Relaxed structures: BaLaAgS3

One point defect at a time was put into BaLaAgS3: Ag vacancy; La-on-Ag antisite; Ba-on-La antisite. The perfect cell has 36 atoms. Its lattice was held, and the atoms relaxed.

BaLaAgS3 (C2/m), relaxed in r2SCAN:
{"group": "C2/m", "cell": {"a": 18.15, "b": 4.214, "c": 8.642, "beta": 103.96}, "sites": [["Ag", "4i", 0.0205, 0, 0.7095], ["Ba", "4i", 0.1321, 0.5, 0.0691], ["La", "4i", 0.1631, 0.5, 0.5854], ["S", "2a", 0, 0, 0], ["S", "2d", 0, 0.5, 0.5], ["S", "4i", 0.1726, 0, 0.3605], ["S", "4i", 0.1749, 0, 0.817]]}

BaLaAgS3 (C2/m), relaxed in PBEsol:
{"group": "C2/m", "cell": {"a": 17.917, "b": 4.163, "c": 8.452, "beta": 103.98}, "sites": [["Ag", "4i", 0.0248, 0, 0.7086], ["Ba", "4i", 0.1314, 0.5, 0.07], ["La", "4i", 0.163, 0.5, 0.5859], ["S", "2a", 0, 0, 0], ["S", "2d", 0, 0.5, 0.5], ["S", "4i", 0.1728, 0, 0.3599], ["S", "4i", 0.1753, 0, 0.8201]]}

BaLaAgS3 (C2/m), relaxed in r2SCAN+D3(BJ):
{"group": "C2/m", "cell": {"a": 18.015, "b": 4.193, "c": 8.587, "beta": 104.0}, "sites": [["Ag", "4i", 0.0195, 0, 0.7086], ["Ba", "4i", 0.1322, 0.5, 0.0693], ["La", "4i", 0.1634, 0.5, 0.5866], ["S", "2a", 0, 0, 0], ["S", "2d", 0, 0.5, 0.5], ["S", "4i", 0.1718, 0, 0.3602], ["S", "4i", 0.1756, 0, 0.8187]]}

A neutral Ag vacancy in BaLaAgS3 (C2/m), 36-atom cell, relaxed in r2SCAN:
35
Lattice="-2.0806 4.2136 8.3873 -9.075 6.3203 0.0037 -9.075 -6.3203 0.0037" pbc="T T T"
S -9.105 6.293 0.052
S -9.133 2.104 0.199
Ba -6.853 -4.203 0.643
Ba -6.819 0.014 0.565
Ba -6.8 4.168 0.564
S -12.67 -2.086 1.528
S -3.568 -0.059 1.532
S -12.754 2.088 1.517
Ag -10.056 -2.123 2.356
Ag -9.66 2.725 2.464
Ag -9.923 6.014 2.508
S -6.703 -2.099 3.041
S -15.778 -0.069 3.039
S -6.651 2.119 3.057
La -12.919 0.014 3.464
La -3.737 2.067 3.467
La -12.936 4.177 3.476
S -9.99 -4.285 3.714
S -10.106 -0.036 4.151
S -10.138 4.172 4.34
La -7.308 -0.005 4.917
La -16.48 2.06 4.91
La -7.29 4.208 4.972
S -13.599 2.095 5.373
S -4.313 4.192 5.391
S -13.533 6.305 5.372
Ag -10.242 1.911 5.909
Ag -10.456 -1.677 6.051
S -16.908 4.208 6.803
S -7.605 2.08 6.864
S -7.505 6.305 6.883
Ba -13.414 4.23 7.833
Ba -13.45 8.374 7.835
Ba -13.458 0.007 7.852
S -11.154 2.127 8.32

A neutral Ag vacancy in BaLaAgS3 (C2/m), 36-atom cell, relaxed in PBEsol:
35
Lattice="-2.0459 4.1628 8.2005 -8.9584 6.2441 -0.0049 -8.9584 -6.2441 -0.0049" pbc="T T T"
S -8.996 6.19 0.036
S -9.02 2.073 0.227
Ba -6.736 0.01 0.571
Ba -6.725 4.11 0.569
Ba -6.821 -4.159 0.653
S -12.634 2.054 1.441
S -12.522 -2.055 1.468
S -3.529 -0.076 1.48
Ag -10.014 -2.019 2.273
Ag -9.863 5.876 2.41
Ag -9.512 2.728 2.462
S -6.604 -2.075 2.979
S -15.555 -0.084 2.968
S -6.523 2.097 2.998
S -9.781 -4.256 3.416
La -12.738 0.024 3.381
La -3.637 2.032 3.387
La -12.76 4.108 3.388
S -9.951 -0.003 4
S -10.002 4.166 4.301
La -7.207 -0.009 4.814
La -16.278 2.025 4.791
La -7.171 4.151 4.873
S -13.339 6.227 5.248
S -13.447 2.068 5.263
S -4.178 4.137 5.289
Ag -9.98 1.934 5.758
Ag -10.367 -1.65 5.853
S -16.808 4.154 6.623
S -7.504 2.045 6.741
S -7.387 6.224 6.757
Ba -13.257 0.008 7.686
Ba -13.225 4.182 7.653
Ba -13.267 8.253 7.664
S -11.003 2.118 8.104

A neutral Ag vacancy in BaLaAgS3 (C2/m), 36-atom cell, relaxed in r2SCAN+D3(BJ):
35
Lattice="-2.0698 4.193 8.3338 -9.0077 6.2895 0.0087 -9.0077 -6.2895 0.0087" pbc="T T T"
S -9.037 6.261 0.054
S -9.07 2.086 0.204
Ba -6.805 -4.183 0.638
Ba -6.769 0.013 0.566
Ba -6.755 4.145 0.56
S -12.588 -2.076 1.511
S -3.547 -0.056 1.512
S -12.666 2.079 1.501
Ag -9.971 -2.098 2.357
Ag -9.585 2.686 2.481
Ag -9.816 5.982 2.507
S -6.663 -2.088 3.021
S -15.679 -0.069 3.023
S -6.617 2.113 3.038
La -12.827 0.015 3.439
La -3.715 2.058 3.44
La -12.837 4.16 3.455
S -9.923 -4.257 3.716
S -10.025 -0.016 4.1
S -10.068 4.163 4.34
La -7.254 -0.004 4.895
La -16.358 2.052 4.895
La -7.237 4.188 4.953
S -13.486 2.082 5.349
S -13.421 6.277 5.347
S -4.266 4.176 5.362
Ag -10.192 1.901 5.869
Ag -10.395 -1.7 5.977
S -7.545 2.068 6.838
S -16.778 4.191 6.778
S -7.454 6.276 6.853
Ba -13.359 0.006 7.811
Ba -13.331 4.209 7.784
Ba -13.351 8.332 7.791
S -11.079 2.116 8.274

A neutral La-on-Ag antisite in BaLaAgS3 (C2/m), 36-atom cell, spin-polarized, relaxed in r2SCAN:
36
Lattice="-2.0806 4.2136 8.3873 -9.075 6.3203 0.0037 -9.075 -6.3203 0.0037" pbc="T T T"
S -9.109 2.111 0.149
Ba -6.818 -4.221 0.572
Ba -6.711 -0.015 0.622
Ba -6.733 4.267 0.65
S -12.642 -2.091 1.531
S -3.582 0.014 1.532
S -12.687 2.084 1.525
Ag -10.093 6.317 2.334
Ag -9.744 -1.527 2.376
Ag -9.799 1.559 2.471
S -6.695 -2.076 3.015
S -6.67 2.087 3.028
S -15.754 0.017 3.053
La -12.926 4.16 3.445
La -12.904 0.006 3.48
La -3.818 2.156 3.467
S -10.01 -4.181 3.924
S -10.046 4.195 4.012
S -10.137 -0.008 4.376
La -7.3 0.001 4.943
La -16.35 2.161 4.936
La -7.249 4.187 4.916
S -13.502 2.107 5.397
S -4.422 4.231 5.406
S -13.412 6.309 5.388
La -10.506 6.347 5.866
Ag -10.549 -2.817 6.02
Ag -10.311 2.583 6.008
S -7.705 6.326 6.82
S -7.591 2.11 6.867
S -16.643 4.238 6.88
Ba -13.404 0.018 7.835
Ba -13.549 4.189 7.845
Ba -13.53 8.447 7.873
S -11.146 2.164 8.374
S -11.143 10.495 8.366

A neutral La-on-Ag antisite in BaLaAgS3 (C2/m), 36-atom cell, spin-polarized, relaxed in PBEsol:
36
Lattice="-2.0459 4.1628 8.2005 -8.9584 6.2441 -0.0049 -8.9584 -6.2441 -0.0049" pbc="T T T"
S -9.036 2.071 0.159
Ba -6.785 -4.172 0.556
Ba -6.634 -0.014 0.58
Ba -6.695 4.197 0.636
S -12.551 -2.083 1.446
S -12.63 2.068 1.416
S -3.573 0.022 1.465
Ag -10.07 6.219 2.286
Ag -9.388 -1.411 2.354
Ag -9.337 1.649 2.591
S -6.656 -2.048 2.924
S -6.62 2.035 2.946
S -15.552 0.01 2.952
La -12.783 4.1 3.332
La -12.728 0.01 3.35
La -3.779 2.137 3.381
S -9.9 -4.158 3.848
S -9.928 4.115 3.863
S -10.011 -0.029 4.323
La -16.134 2.11 4.797
La -7.162 4.142 4.792
La -7.199 -0.016 4.852
S -13.334 2.078 5.259
S -4.379 4.185 5.273
S -13.242 6.227 5.261
La -10.379 6.227 5.721
Ag -10.155 -2.64 5.871
Ag -10.011 2.472 5.852
S -7.511 2.086 6.724
S -16.51 4.149 6.722
S -7.623 6.249 6.67
Ba -13.251 0.021 7.636
Ba -13.382 4.135 7.674
Ba -13.352 8.344 7.674
S -11.035 2.158 8.167
S -11.034 10.364 8.177

A neutral La-on-Ag antisite in BaLaAgS3 (C2/m), 36-atom cell, spin-polarized, relaxed in r2SCAN+D3(BJ):
36
Lattice="-2.0698 4.193 8.3338 -9.0077 6.2895 0.0087 -9.0077 -6.2895 0.0087" pbc="T T T"
S -9.043 2.102 0.155
Ba -6.778 -4.195 0.576
Ba -6.672 -0.014 0.619
Ba -6.689 4.246 0.651
S -12.553 -2.076 1.519
S -3.563 0.018 1.51
S -12.59 2.075 1.514
Ag -10.008 6.265 2.327
Ag -9.677 -1.544 2.393
Ag -9.748 1.577 2.49
S -6.66 -2.062 2.996
S -15.655 0.021 3.039
S -6.64 2.076 3.008
La -3.796 2.147 3.437
La -12.833 4.145 3.423
La -12.816 0.007 3.462
S -9.933 -4.15 3.883
S -9.971 4.168 3.983
S -10.079 -0.014 4.396
La -7.25 0.002 4.922
La -16.228 2.153 4.919
La -7.198 4.168 4.893
S -13.393 2.103 5.372
S -4.384 4.209 5.375
S -13.316 6.284 5.362
La -10.424 6.322 5.825
Ag -10.201 2.458 5.94
Ag -10.442 -2.745 5.955
S -7.539 2.102 6.84
S -7.637 6.298 6.795
S -16.53 4.218 6.857
Ba -13.311 0.021 7.79
Ba -13.444 4.172 7.8
Ba -13.428 8.408 7.826
S -11.074 2.158 8.329
S -11.065 10.448 8.31

A neutral Ba-on-La antisite in BaLaAgS3 (C2/m), 36-atom cell, relaxed in r2SCAN:
36
Lattice="-2.0806 4.2136 8.3873 -9.075 6.3203 0.0037 -9.075 -6.3203 0.0037" pbc="T T T"
S -9.062 2.103 0.028
Ba -6.803 4.185 0.549
Ba -6.733 -4.177 0.594
Ba -6.873 -0.015 0.57
S -12.632 -2.26 1.417
S -12.631 2.264 1.447
S -3.127 0.014 1.667
Ag -10.012 -2.518 2.337
Ag -10.036 2.373 2.404
Ag -9.7 6.75 2.402
S -6.665 -2.089 3.029
S -16.222 0.013 2.985
S -6.68 2.086 3.002
Ba -12.93 0.003 3.44
La -3.84 2.129 3.474
La -12.869 4.19 3.517
S -9.941 -0.021 4.046
S -10.184 -4.074 4.372
S -10.212 3.912 4.51
La -7.401 4.157 4.929
La -7.232 0.009 4.956
La -16.434 2.147 4.951
S -4.574 4.125 5.408
S -13.459 6.319 5.382
S -13.646 2.195 5.454
Ag -10.287 -1.609 5.943
Ag -10.268 6.21 5.887
Ag -10.312 1.635 5.98
S -7.664 6.294 6.828
S -7.567 2.089 6.904
S -16.679 4.25 6.893
Ba -13.463 -0.018 7.722
Ba -13.381 8.431 7.79
Ba -13.434 4.223 7.855
S -11.087 -2.077 8.254
S -11.15 2.065 8.372

A neutral Ba-on-La antisite in BaLaAgS3 (C2/m), 36-atom cell, relaxed in PBEsol:
36
Lattice="-2.0459 4.1628 8.2005 -8.9584 6.2441 -0.0049 -8.9584 -6.2441 -0.0049" pbc="T T T"
S -8.952 2.086 0.003
Ba -6.834 -0.018 0.543
Ba -6.735 4.135 0.525
Ba -6.663 -4.128 0.588
S -12.468 -2.228 1.352
S -12.465 2.235 1.381
S -2.991 0.016 1.643
Ag -9.961 -2.451 2.294
Ag -9.978 2.318 2.337
Ag -9.561 6.654 2.406
S -6.571 -2.061 2.95
S -16.046 0.013 2.9
S -6.589 2.058 2.911
Ba -12.751 0.004 3.36
La -3.787 2.102 3.388
La -12.702 4.141 3.422
S -9.785 -0.016 3.881
S -10.08 -3.959 4.344
S -10.109 3.803 4.459
La -7.122 0.01 4.844
La -16.241 2.128 4.829
La -7.328 4.096 4.805
S -13.488 2.169 5.321
S -4.546 4.075 5.281
S -13.273 6.244 5.256
Ag -10.073 6.152 5.668
Ag -10.064 -1.583 5.782
Ag -10.076 1.578 5.856
S -7.581 6.212 6.677
S -7.467 2.058 6.771
S -16.445 4.208 6.752
Ba -13.261 -0.022 7.527
Ba -13.179 8.336 7.596
Ba -13.246 4.171 7.66
S -10.926 -2.039 8.043
S -11.011 2.024 8.178

A neutral Ba-on-La antisite in BaLaAgS3 (C2/m), 36-atom cell, relaxed in r2SCAN+D3(BJ):
36
Lattice="-2.0698 4.193 8.3338 -9.0077 6.2895 0.0087 -9.0077 -6.2895 0.0087" pbc="T T T"
S -8.985 2.089 0.029
Ba -6.749 4.166 0.549
Ba -6.688 -4.159 0.594
Ba -6.801 -0.017 0.571
S -12.544 -2.248 1.405
S -12.542 2.254 1.43
S -3.122 0.011 1.644
Ag -9.933 -2.452 2.357
Ag -9.943 2.36 2.4
Ag -9.645 6.679 2.417
S -6.63 -2.085 3.012
S -16.108 0.01 2.974
S -6.641 2.076 2.985
Ba -12.852 0.005 3.408
La -3.811 2.119 3.449
La -12.776 4.167 3.493
S -9.87 -0.028 3.983
S -10.115 -4.045 4.376
S -10.138 3.892 4.494
La -7.182 0.007 4.934
La -16.311 2.134 4.941
La -7.342 4.137 4.908
S -13.526 2.179 5.429
S -4.521 4.111 5.377
S -13.351 6.286 5.356
Ag -10.218 6.201 5.831
Ag -10.254 -1.594 5.89
Ag -10.277 1.601 5.932
S -7.592 6.26 6.803
S -7.506 2.077 6.872
S -16.547 4.23 6.871
Ba -13.362 -0.018 7.684
Ba -13.278 8.388 7.744
Ba -13.333 4.203 7.816
S -11.008 -2.066 8.207
S -11.066 2.058 8.324
